Relaxed structures: Au5CuSn6

In Au5CuSn6, every Au atom was replaced by Co, Ni, Pd or Ag. Each began in the structure of Au5CuSn6, and the atoms and the lattice relaxed within its symmetry.

Au5CuSn6 (P-3m1), relaxed in LDA (VASP):
{"group": "P-3m1", "cell": {"a": 4.266, "c": 16.187}, "sites": [["Au", "1b", 0, 0, 0.5], ["Au", "2c", 0, 0, 0.1573], ["Au", "2c", 0, 0, 0.3288], ["Cu", "1a", 0, 0, 0], ["Sn", "2d", "1/3", "2/3", 0.0727], ["Sn", "2d", "1/3", "2/3", 0.4146], ["Sn", "2d", "1/3", "2/3", 0.7562]]}

Au5CuSn6 (P-3m1), relaxed in MS2 (VASP):
{"group": "P-3m1", "cell": {"a": 4.279, "c": 16.218}, "sites": [["Au", "1b", 0, 0, 0.5], ["Au", "2c", 0, 0, 0.1577], ["Au", "2c", 0, 0, 0.329], ["Cu", "1a", 0, 0, 0], ["Sn", "2d", "1/3", "2/3", 0.0732], ["Sn", "2d", "1/3", "2/3", 0.4146], ["Sn", "2d", "1/3", "2/3", 0.7561]]}

Co5CuSn6 (P-3m1), relaxed in MS2 (VASP):
{"group": "P-3m1", "cell": {"a": 3.894, "c": 15.213}, "sites": [["Co", "1b", 0, 0, 0.5], ["Co", "2c", 0, 0, 0.1679], ["Co", "2c", 0, 0, 0.3335], ["Cu", "1a", 0, 0, 0], ["Sn", "2d", "1/3", "2/3", 0.0922], ["Sn", "2d", "1/3", "2/3", 0.4173], ["Sn", "2d", "1/3", "2/3", 0.7478]]}

Ni5CuSn6 (P-3m1), relaxed in LDA (VASP):
{"group": "P-3m1", "cell": {"a": 3.919, "c": 14.9}, "sites": [["Cu", "1a", 0, 0, 0], ["Ni", "1b", 0, 0, 0.5], ["Ni", "2c", 0, 0, 0.1676], ["Ni", "2c", 0, 0, 0.3339], ["Sn", "2d", "1/3", "2/3", 0.0893], ["Sn", "2d", "1/3", "2/3", 0.417], ["Sn", "2d", "1/3", "2/3", 0.7483]]}

Ni5CuSn6 (P-3m1), relaxed in MS2 (VASP):
{"group": "P-3m1", "cell": {"a": 3.952, "c": 14.929}, "sites": [["Cu", "1a", 0, 0, 0], ["Ni", "1b", 0, 0, 0.5], ["Ni", "2c", 0, 0, 0.1674], ["Ni", "2c", 0, 0, 0.3335], ["Sn", "2d", "1/3", "2/3", 0.0897], ["Sn", "2d", "1/3", "2/3", 0.4168], ["Sn", "2d", "1/3", "2/3", 0.7484]]}

Pd5CuSn6 (P-3m1), relaxed in LDA (VASP):
{"group": "P-3m1", "cell": {"a": 4.026, "c": 16.265}, "sites": [["Cu", "1a", 0, 0, 0], ["Pd", "1b", 0, 0, 0.5], ["Pd", "2c", 0, 0, 0.1617], ["Pd", "2c", 0, 0, 0.3318], ["Sn", "2d", "1/3", "2/3", 0.0781], ["Sn", "2d", "1/3", "2/3", 0.4153], ["Sn", "2d", "1/3", "2/3", 0.7541]]}

Pd5CuSn6 (P-3m1), relaxed in MS2 (VASP):
{"group": "P-3m1", "cell": {"a": 4.04, "c": 16.419}, "sites": [["Cu", "1a", 0, 0, 0], ["Pd", "1b", 0, 0, 0.5], ["Pd", "2c", 0, 0, 0.1617], ["Pd", "2c", 0, 0, 0.3318], ["Sn", "2d", "1/3", "2/3", 0.0778], ["Sn", "2d", "1/3", "2/3", 0.4153], ["Sn", "2d", "1/3", "2/3", 0.7541]]}

Ag5CuSn6 (P-3m1), relaxed in LDA (VASP):
{"group": "P-3m1", "cell": {"a": 4.253, "c": 16.124}, "sites": [["Ag", "1b", 0, 0, 0.5], ["Ag", "2c", 0, 0, 0.1593], ["Ag", "2c", 0, 0, 0.3296], ["Cu", "1a", 0, 0, 0], ["Sn", "2d", "1/3", "2/3", 0.0707], ["Sn", "2d", "1/3", "2/3", 0.414], ["Sn", "2d", "1/3", "2/3", 0.755]]}

Ag5CuSn6 (P-3m1), relaxed in MS2 (VASP):
{"group": "P-3m1", "cell": {"a": 4.282, "c": 16.3}, "sites": [["Ag", "1b", 0, 0, 0.5], ["Ag", "2c", 0, 0, 0.1591], ["Ag", "2c", 0, 0, 0.3295], ["Cu", "1a", 0, 0, 0], ["Sn", "2d", "1/3", "2/3", 0.0699], ["Sn", "2d", "1/3", "2/3", 0.4138], ["Sn", "2d", "1/3", "2/3", 0.7549]]}

Pd5CuSn6 (P-3m1), held on the lattice of Au5CuSn6, relaxed in LDA (VASP):
{"group": "P-3m1", "cell": {"a": 4.266, "c": 16.187}, "sites": [["Cu", "1a", 0, 0, 0], ["Pd", "1b", 0, 0, 0.5], ["Pd", "2c", 0, 0, 0.1609], ["Pd", "2c", 0, 0, 0.3311], ["Sn", "2d", "1/3", "2/3", 0.0824], ["Sn", "2d", "1/3", "2/3", 0.4154], ["Sn", "2d", "1/3", "2/3", 0.7527]]}

Pd5CuSn6 (P-3m1), held on the lattice of Au5CuSn6, relaxed in MS2 (VASP):
{"group": "P-3m1", "cell": {"a": 4.279, "c": 16.221}, "sites": [["Cu", "1a", 0, 0, 0], ["Pd", "1b", 0, 0, 0.5], ["Pd", "2c", 0, 0, 0.1605], ["Pd", "2c", 0, 0, 0.3308], ["Sn", "2d", "1/3", "2/3", 0.0819], ["Sn", "2d", "1/3", "2/3", 0.4154], ["Sn", "2d", "1/3", "2/3", 0.753]]}
